Crystal record: Li2BaSiSTe2Se (Cm)

This crystal was derived from Li2BaSiSSe3 (Cm) by replacing 66.7% of the Se by Te in an ordered pattern.

The geometry is from PBEsol (GPAW, 450 eV cutoff) under symmetry constraints. Single-point runs followed with the hybrid HSE06 (VASP). Values from the machine-learned potential PET-OMat-S follow a separate relaxation.

Computing times, on virtual CPUs of a shared Intel Xeon server
Method | k-points | One run
PBEsol (GPAW) | 5×5×5 | 87 s on 2 CPUs
r2SCAN (GPAW) | 5×5×5 | 3.9 min on 2 CPUs
HSE06 (VASP) | 3×3×3 | not given
PET-OMat-S | n/a | under 1 s on 1 CPU
One run is the wall time to compute the 8-atom cell from scratch, at fixed geometry with those k-points, plus any analysis of its bands, orbitals and charges, which differs between methods. Semilocal runs correct the energies, forces and stresses of HSE06 (VASP) for a coarse k-mesh, and a single run's time leaves them out.

Spin-orbit coupling is left out of the properties listed below, though the crystal holds Te. The formation energy's elemental references include the S8 molecule. The HSE06 k-mesh is coarse, which can put its gap about 0.05 eV off.

The crystal is monoclinic, Cm (No. 8), with a = 8.324 Å, b = 10.514 Å, c = 6.344 Å, β = 130.9°. Its sites are Li 4b (0.047, 0.2415, 0.003); Si 2a (0.457, 0, 0.482); S 2a (0.129, 0, 0.115); Se 2a (0.503, 0, 0.877); Te 4b (0.136, 0.3034, 0.497); Ba 2a (0.985, 0, 0.495).

Property | Method and value
Band gap (eV) | PBEsol gives 1.30, HSE06 gives 2.16
Formation energy (eV/atom) | PBEsol gives −1.081, PET-OMat-S gives −1.082
Volume per atom (Å³) | PBEsol gives 26.22, PET-OMat-S gives 27.93
Bulk modulus (GPa) | PBEsol gives 30, PET-OMat-S gives 27
Harmonic-mean electron mass (m_e) | PBEsol gives 0.374, HSE06 gives 0.373
Harmonic-mean hole mass (m_e) | PBEsol gives 0.66, HSE06 gives 0.65

In PBEsol the gap is direct; the valence edge is mainly Te p and Se p. mBEEF in the program VASP has no result, as its relaxation didn't settle in 14 steps.

At 0 K, PBEsol finds no imaginary vibration at the zone centre.